Orthorhombic MgZn4S4Te from first principles

This crystal was built from PbCd4S4Te (Imm2; itself made from Cd5S4Te by substitution) by replacing Cd by Zn, then replacing Pb by Mg.

The geometry is from HSE06 (VASP, 450 eV cutoff) under symmetry constraints. Values from r2SCAN (VASP) and the machine-learned potential PET-OMat-S follow a separate relaxation.

Computing times, on virtual CPUs of a shared Intel Xeon server
Method | k-points | One run
HSE06 (VASP) | 3×3×3 | 6.4 min on 16 CPUs
r2SCAN (VASP) | 7×7×7 | 2.9 min on 12 CPUs
TASK (VASP) | 7×7×7 | 5.7 min on 4 CPUs
M05 (VASP) | 4×4×4 | 13 min on 16 CPUs
PET-OMat-S | n/a | under 1 s on 1 CPU
One run is the wall time to compute the 10-atom cell from scratch, at fixed geometry with those k-points, plus any analysis of its bands, orbitals and charges, which differs between methods. Semilocal runs correct the energies, forces and stresses of HSE06 (VASP) for a coarse k-mesh, and a single run's time leaves them out.

Spin-orbit coupling is left out of the properties listed below, though the crystal holds Te. The formation energy's elemental references include the S8 molecule. The HSE06 k-mesh is coarse, which can put its gap about 0.1 eV off.

The crystal is orthorhombic (Imm2). Its primitive cell in POSCAR format:
MgZn4S4Te
1.0
0 -3.9858 0
-3.9596 0 0
1.9798 -1.9929 -14.0442
S Zn Te Mg
4 4 1 1
Direct
0.638 0.862 0.7241
0.0453 0.4547 0.9094
0.453 0.047 0.094
0.8606 0.6394 0.2788
0.8137 0.1863 0.3726
0.5911 0.4089 0.8179
0.9987 0.0013 0.0026
0.4064 0.5936 0.1871
0.2547 0.2453 0.4907
0.1885 0.8115 0.623

Property | Method and value
Band gap (eV) | HSE06 gives 1.83, r2SCAN gives 1.38
Formation energy (eV/atom) | HSE06 gives −0.933, r2SCAN gives −0.964, PET-OMat-S gives −0.805
Volume per atom (Å³) | HSE06 gives 22.16, r2SCAN gives 21.85, PET-OMat-S gives 22.54
Bulk modulus (GPa) | PET-OMat-S gives 59

In HSE06 the gap is indirect; the conduction edge is mainly Zn s and S s. M05 typically makes a semiconductor's gap 0.8 eV too wide. The hybrid M05 in the program VASP disagrees on the band gap, giving 2.82 eV. PBEsol in the program VASP disagrees on the band gap, giving 0.77 eV.

At 0 K, PET-OMat-S finds no imaginary vibration in a supercell of 40 atoms.